FePdSn2Pb2 (C2)

This crystal was modelled from FePdPb4 (I422; itself made from RhPb2 by substitution) by replacing 50% of the Pb by Sn in an ordered pattern.

Structure relaxed by PBEsol in a DFT program. Relaxed separately: the machine-learned potential SevenNet-0.

Computing times, on virtual CPUs of a shared Intel Xeon (Granite Rapids) server
Method | k-points | One run
PBEsol | 8×8×8 | 2 min on 6 CPUs
SevenNet-0 | n/a | under 1 s on 1 CPU
One run is the wall time to compute the 6-atom cell from scratch, at fixed geometry with those k-points, plus any analysis of its bands, orbitals and charges, which differs between methods.

The density of states is a broadened average over interpolated bands, and can be 20% or more from the value at the Fermi level itself. Bulk FePdSn2Pb2 was computed with parallel spins. At its relaxed geometry under PBEsol, the lower of two antiparallel starts ends within 15 meV per magnetic atom, so the true order is left open.

Monoclinic, C2 (No. 5), with a = 8.717 Å, b = 6.634 Å, c = 5.672 Å, β = 130.2°
Fe 2b (0, 0.993, 1/2)
Pd 2a (0, 0.990, 0)
Sn 4c (0.328, 0.168, 0.577)
Pb 4c (0.342, 0.840, 0.091)

Formation energy (eV/atom): PBEsol gives −0.045, SevenNet-0 gives −0.038
Spin moment per atom (μB): PBEsol gives 0.32
Volume per atom (Å³): PBEsol gives 20.88, SevenNet-0 gives 22.18
Bulk modulus (GPa): SevenNet-0 gives 69
Density of states within 0.4 eV of E_F (states/eV per atom): PBEsol gives 0.69

It has no band gap in PBEsol.

At 0 K, SevenNet-0 finds no imaginary vibration in a supercell of 48 atoms. Its PBEsol energy of mixing from FePdPb4 and FePdSn4 in the I422 structure is +24 meV/atom.